Crystal record: ZnCdW2O8 (P-1)

ZnCdW2O8 was built from CdWO4 (P2/c) by making a 2 + 2 superlattice of Cd and Zn (001) planes.

PBEsol: plane-wave DFT (our DFT code), gave the structure
HSE06@PBE: hybrid DFT (GPAW), at the PBEsol geometry
PET-OMAD-S: machine-learned potential, relaxed for itself

Computing times, on virtual CPUs of a shared Intel Xeon (Granite Rapids) server
Method | k-points | One run
PBEsol (our DFT code) | 5×4×2 | 2.4 min on 1 CPU
r2SCAN+D3(BJ)-ATM (our DFT code) | 5×4×2 | 1.8 min on 1 CPU
HSE06@PBE (GPAW) | 3×2×1 | not given
PET-OMAD-S | n/a | under 1 s on 1 CPU
One run is the wall time to compute the 24-atom cell from scratch, at fixed geometry with those k-points, plus any analysis of its bands, orbitals and charges, which differs between methods.

The HSE06@PBE k-mesh misses a band edge, which was reached by a step of 0.12 eV along the PBEsol bands. Spin-orbit coupling is left out of the properties listed below, though the crystal holds W.

data_ZnCdW2O8
_symmetry_space_group_name_H-M 'P-1'
_symmetry_Int_Tables_number 2
_cell_length_a 4.829
_cell_length_b 5.859
_cell_length_c 9.959
_cell_angle_alpha 90.27
_cell_angle_beta 91.38
_cell_angle_gamma 91.98
loop_
_atom_site_label
_atom_site_fract_x
_atom_site_fract_y
_atom_site_fract_z
O1 0.2118 0.0993 0.9772
O2 0.2111 0.1068 0.4659
O3 0.1875 0.8894 0.223
O4 0.7735 0.0844 0.2803
O5 0.2507 0.3971 0.6841
O6 0.2582 0.3524 0.2123
O7 0.2573 0.6422 0.4559
O8 0.7659 0.3704 0.0599
Zn1 0.5131 0.2965 0.3745
Cd1 0.4961 0.6777 0.1306
W1 0.0032 0.1875 0.6184
W2 0.9967 0.1688 0.1306

At 0 K, PET-OMAD-S finds no imaginary vibration in a supercell of 48 atoms.

Property | Method and value
Band gap (eV) | PBEsol gives 2.91, HSE06@PBE gives 4.77
Formation energy (eV/atom) | PBEsol gives −1.944
Volume per atom (Å³) | PBEsol gives 11.73, PET-OMAD-S gives 11.76
Bulk modulus (GPa) | PET-OMAD-S gives 125

In PBEsol the gap is indirect; the valence edge is mainly O p; the conduction edge is mainly W d.